Relaxed structures: InAlPSb

The amount of Hg in strained InAlPSb was varied, by putting it in place of one In atom in cells of 36 and 16 atoms. In each cell the atoms and the lattice normal to the strained plane relaxed.

InAlPSb (Cm), under +2.25% of biaxial strain in the (11-20) plane (on the ordered crystal's own axes), relaxed in PBEsol (VASP):
{"group": "Cm", "cell": {"a": 7.523, "b": 4.187, "c": 7.124, "beta": 90.0}, "sites": [["Al", "2a", 0.1666, 0.5, 0.0238], ["In", "2a", 0.0005, 0, 0.4814], ["P", "2a", 0.1708, 0.5, 0.3612], ["Sb", "2a", 0.4954, 0.5, 0.8835]]}

Hg substituting for In in InAlPSb (Cm), under +2.25% of biaxial strain in the (11-20) plane (on the ordered crystal's own axes), 11.1% Hg, relaxed in PBEsol (VASP):
36
Lattice="7.1238 3.7616 -6.2293 -7.1238 -3.7616 -6.2293 -7.1238 7.5231 0" pbc="T T T"
Al 0.205 1.248 -10.411
P -4.555 1.292 -10.395
In -3.715 3.737 -10.374
Sb -0.845 3.702 -10.38
In -3.712 0.023 -8.331
Sb -0.846 -0.04 -8.316
Al -6.942 5.017 -8.312
Al 0.2 5.032 -8.318
P -11.656 5.059 -8.314
P -4.55 5.053 -8.307
In -3.711 7.531 -8.277
Sb -0.846 7.486 -8.293
Al 0.207 1.247 -6.229
P -11.656 1.284 -6.229
Al -6.941 1.255 -6.229
P -4.551 1.289 -6.229
Sb -7.962 3.72 -6.229
Sb -0.828 3.713 -6.229
Sb 6.246 3.711 -6.229
In -10.825 3.765 -6.229
In -3.695 3.763 -6.229
Hg 3.415 3.757 -6.229
P -4.547 8.823 -6.229
Al 0.2 8.807 -6.229
P -4.55 5.053 -4.151
In -3.711 7.531 -4.181
Sb -0.846 7.486 -4.165
In -3.712 0.023 -4.127
Sb -0.846 -0.04 -4.143
Al -6.942 5.017 -4.146
Al 0.2 5.032 -4.141
P -11.656 5.059 -4.145
P -4.555 1.292 -2.063
In -3.715 3.737 -2.085
Sb -0.845 3.702 -2.079
Al 0.205 1.248 -2.047

Hg substituting for In in InAlPSb (Cm), under +2.25% of biaxial strain in the (11-20) plane (on the ordered crystal's own axes), 25% Hg, relaxed in PBEsol (VASP):
16
Lattice="7.1238 0 -4.1225 7.1238 0 4.1225 0 -7.5231 4.1225" pbc="T T T"
P 2.61 -2.465 0
Al 7.326 -2.515 0
P 9.688 -2.457 0
Sb 13.348 -0.063 0
Sb 6.282 -0.037 0
Hg 10.525 -0.023 0
Al 7.358 -6.258 2.023
P 2.588 -6.23 2.043
In 10.512 -3.777 2.031
Sb 13.382 -3.81 2.045
P 9.712 -6.23 2.079
In 3.388 -3.777 2.091
Sb 6.258 -3.81 2.077
In 3.411 -7.491 4.122
Al 7.358 -2.477 4.122
Al 7.358 -6.258 6.222
